VNiGe (P-62m)

VNiGe was built from VNiGe (Pnma) by relaxing it anew from a structure of space group P-62m.

How was it computed?
The geometry is from r2SCAN (VASP, 500 eV cutoff) under symmetry constraints. Single-point runs followed with BEEF-vdW (VASP). Values from PBEsol (Quantum ESPRESSO) and the machine-learned potential SevenNet-l3i5 follow a separate relaxation.

Computing times, on virtual CPUs of a shared AMD EPYC server
Method | k-points | One run
r2SCAN (VASP) | 6×6×8 | not given
r2SCAN (GPAW) | 6×6×8 | 14 min on 8 CPUs
PBEsol (Quantum ESPRESSO) | 6×6×8 | not given
BEEF-vdW (VASP) | 6×6×8 | not given
SevenNet-l3i5 | n/a | 1 s on 1 CPU
One run is the wall time to compute the 9-atom cell from scratch, at fixed geometry with those k-points, plus any analysis of its bands, orbitals and charges, which differs between methods.

r2SCAN tends to overstate a metal's moments. BEEF-vdW is a GGA with nonlocal correlation for dispersion forces, fitted with surface chemistry in mind. The density of states is a broadened average over interpolated bands, and can be 20% or more from the value at the Fermi level itself. The spins were started parallel, and another order may lie lower.

Where are the atoms?
The crystal is hexagonal (P-62m). Its primitive cell in POSCAR format:
VNiGe
1.0
6.0034 0 0
-3.0017 5.1991 0
0 0 3.7736
V Ni Ge
3 3 3
Direct
0.4301 0 0
0.5699 0.5699 0
0 0.4301 0
0.7578 0 0.5
0.2422 0.2422 0.5
0 0.7578 0.5
0 0 0
0.3333 0.6667 0.5
0.6667 0.3333 0.5

What is known of its stability?
At 0 K, SevenNet-l3i5 finds it unstable, with imaginary vibration in a supercell of 72 atoms (down to 43i cm⁻¹).

What does the calculation predict?
Property | r2SCAN | PBEsol | SevenNet-l3i5 | BEEF-vdW
Formation energy (eV/atom) | −0.391 | −0.367 | −0.347 | n/a
Spin moment per atom (μB) | 0.57 | 0.21 | n/a | 0.44
Volume per atom (Å³) | 13.09 | 12.65 | 13.15 | n/a
Bulk modulus (GPa) | n/a | n/a | 176 | n/a
Density of states at E_F (states/eV per atom) | 0.51 | 0.99 | n/a | 0.78

It has no band gap in r2SCAN, and the states at the Fermi level are mainly V d and Ni d.